Relaxed structures: PdGe

One point defect at a time was put into PdGe: Pd vacancy; Ge interstitial; N interstitial. The perfect cell has 32 atoms. Its lattice was held, and the atoms relaxed.

A neutral Pd vacancy in PdGe (Pnma), 32-atom cell, relaxed in PBEsol:
31
Lattice="-5.7079 0 -6.1981 5.7079 0 -6.1981 5.7079 -7.1572 0" pbc="T T T"
Pd -0.028 -0.815 -11.214
Pd 2.817 -4.456 -10.445
Ge 1.031 -2.674 -9.81
Ge 6.887 -6.263 -9.681
Ge 4.646 -4.455 -8.798
Ge -1.062 -0.913 -8.798
Pd 2.884 -6.263 -8.101
Pd 2.873 -2.606 -8.113
Pd 5.726 -6.263 -7.389
Pd 0.029 -2.691 -7.373
Pd 5.737 -2.677 -7.373
Ge 7.547 -4.611 -6.747
Ge 1.803 -4.44 -6.704
Ge -3.905 -0.928 -6.704
Ge 1.839 -0.757 -6.747
Ge 9.542 -6.263 -5.801
Ge 3.898 -6.263 -5.687
Ge -1.781 -2.701 -5.686
Ge 3.927 -2.666 -5.686
Pd -0.028 -4.553 -5.015
Pd 5.688 -4.484 -5.036
Pd -0.02 -0.884 -5.036
Pd 2.821 -4.48 -4.277
Pd -2.887 -0.888 -4.277
Pd 2.817 -0.912 -4.247
Ge 6.776 -6.263 -3.601
Ge 1.031 -2.694 -3.612
Ge 4.614 -4.509 -2.569
Ge -1.094 -0.859 -2.569
Pd 2.873 -2.762 -1.915
Pd 5.732 -6.263 -1.201

A neutral Ge interstitial in PdGe (Pnma), 32-atom cell, relaxed in PBEsol:
33
Lattice="-5.7079 0 -6.1981 5.7079 0 -6.1981 5.7079 -7.1572 0" pbc="T T T"
Pd -0.013 -0.895 -11.289
Pd 2.869 -4.596 -10.505
Ge 6.793 -5.874 -9.798
Ge 1.085 -3.073 -9.798
Pd 1.45 -0.895 -9.001
Ge 4.71 -4.519 -8.845
Ge -1.082 -0.895 -8.786
Pd 2.908 -6.267 -8.197
Pd 8.76 -6.104 -8.076
Pd 3.052 -2.842 -8.076
Pd 5.767 -6.286 -7.367
Pd 0.059 -2.66 -7.367
Pd 5.81 -2.742 -7.418
Ge -3.989 -0.895 -6.887
Ge 1.84 -4.473 -6.714
Ge 7.547 -4.473 -6.714
Ge 1.933 -0.895 -6.606
Ge 3.856 -6.109 -5.829
Ge -1.852 -2.837 -5.829
Ge 9.722 -6.288 -5.72
Ge 4.014 -2.658 -5.72
Pd 5.673 -4.568 -5.131
Pd -0.035 -4.378 -5.131
Pd -0.005 -0.895 -5.049
Ge -2.664 -0.895 -4.641
Pd 2.869 -4.351 -4.307
Pd 2.884 -0.895 -4.287
Ge 6.754 -6.314 -3.64
Ge 1.046 -2.632 -3.64
Ge 4.71 -4.428 -2.647
Ge -1.04 -0.895 -2.574
Pd 2.908 -2.68 -1.998
Pd 5.81 -6.204 -1.22

A neutral N interstitial in PdGe (Pnma), 32-atom cell, relaxed in PBEsol:
33
Lattice="-5.7079 0 -6.1981 5.7079 0 -6.1981 5.7079 -7.1572 0" pbc="T T T"
Pd 2.851 -4.451 -10.433
Ge 6.83 -6.366 -9.71
Ge 1.122 -2.581 -9.71
N 0.23 -0.895 -9.606
Ge 4.722 -4.529 -8.805
Ge -1.243 -0.895 -8.474
Pd 2.906 -6.205 -8.108
Pd 8.66 -6.245 -8.097
Pd 2.952 -2.702 -8.097
Pd 5.791 -2.757 -7.416
Pd 5.78 -6.189 -7.261
Pd 0.072 -2.757 -7.261
Ge 1.842 -0.895 -6.705
Ge 1.85 -4.481 -6.647
Ge 7.558 -4.465 -6.647
Ge -3.866 -0.895 -6.623
Ge 9.583 -6.204 -5.706
Ge 3.875 -2.743 -5.706
Ge 3.986 -6.227 -5.63
Ge -1.722 -2.719 -5.63
Pd 5.432 -0.895 -5.418
Pd 0.012 -4.607 -4.969
Pd 5.72 -4.339 -4.969
Pd 0.057 -0.895 -5.011
Pd -2.656 -0.895 -4.257
Pd 2.791 -0.895 -4.262
Pd 2.851 -4.495 -4.235
Ge 6.785 -6.221 -3.611
Ge 1.077 -2.725 -3.611
Ge 4.722 -4.418 -2.607
Ge -0.937 -0.895 -2.529
Pd 2.906 -2.741 -1.91
Pd 5.791 -6.19 -1.218
